Relaxed structures: Pb4S2SeTe

One point defect at a time was put into Pb4S2SeTe: Te-on-S antisite (site 1 of 2); S vacancy (site 2 of 2); Pb vacancy (next to 3 S, 1 Se and 2 Te). The perfect cell has 32 atoms. Its lattice was held, and the atoms relaxed.

A neutral Te-on-S antisite (site 1 of 2) in Pb4S2SeTe (P2/m), 32-atom cell, relaxed in PBE (VASP):
{"group": "C2/m", "cell": {"a": 15.189, "b": 17.541, "c": 8.77, "beta": 125.24}, "sites": [["Pb", "4i", 0.2435, 0, 0.7375], ["Pb", "4i", 0.2489, 0, 0.2576], ["Pb", "8j", 0.0017, 0.1236, 0.2727], ["Pb", "8j", 0.0058, 0.3685, 0.2609], ["Pb", "8j", 0.241, 0.2503, 0.7355], ["S", "2c", 0, 0, 0.5], ["S", "4h", 0, 0.2492, 0.5], ["S", "8j", 0.2493, 0.3745, 0.4974], ["Se", "8j", 0.2496, 0.1252, 0.9978], ["Te", "2a", 0, 0, 0], ["Te", "2b", 0, 0.5, 0], ["Te", "2d", 0, 0.5, 0.5], ["Te", "4g", 0, 0.2424, 0]]}

A neutral S vacancy (site 2 of 2) in Pb4S2SeTe (P2/m), 32-atom cell, relaxed in PBE (VASP):
{"group": "C2/m", "cell": {"a": 15.189, "b": 17.541, "c": 8.77, "beta": 125.24}, "sites": [["Pb", "4i", 0.2457, 0, 0.7297], ["Pb", "4i", 0.2473, 0.5, 0.7258], ["Pb", "8j", 0.0071, 0.1258, 0.2631], ["Pb", "8j", 0.0103, 0.376, 0.2685], ["Pb", "8j", 0.2462, 0.2496, 0.7304], ["S", "2c", 0, 0, 0.5], ["S", "4h", 0, 0.2514, 0.5], ["S", "8j", 0.2483, 0.1258, 0.4991], ["Se", "2a", 0, 0, 0], ["Se", "2b", 0, 0.5, 0], ["Se", "4g", 0, 0.2525, 0], ["Te", "8j", 0.2477, 0.376, 0.9956]]}

A neutral Pb vacancy (next to 3 S, 1 Se and 2 Te) in Pb4S2SeTe (P2/m), 32-atom cell, relaxed in PBE (VASP):
31
Lattice="5.0656 0 7.1597 -2.5328 8.7706 7.1596 -2.5328 -8.7706 7.1596" pbc="T T T"
Pb 0.198 -2.132 5.434
Pb 0.198 2.132 5.434
S 1.169 0 7.259
Pb 2.41 -2.157 8.938
Pb 2.41 2.157 8.938
Pb -1.233 -4.529 8.971
Pb -1.233 4.529 8.971
Pb -1.184 0 9.064
S -0.046 -6.461 10.663
Se -3.782 -4.382 10.739
S 0.01 -2.243 10.742
Se -3.762 0 10.747
Se 3.77 0 10.722
S 0.01 2.243 10.742
Se -3.782 4.382 10.739
S -0.046 6.461 10.663
Pb 1.133 -4.432 12.439
Pb 1.153 0 12.403
Pb 1.133 4.432 12.439
Pb -2.404 -2.207 12.543
Pb -2.404 2.207 12.543
Te 2.512 -6.735 14.267
S -1.247 -4.417 14.266
Te 2.512 -2.173 14.276
S -1.28 0 14.336
Te 2.512 2.173 14.276
S -1.247 4.417 14.266
Te 2.512 6.735 14.267
Pb -0.04 -2.125 16.261
Pb -3.59 0 16.261
Pb -0.04 2.125 16.261
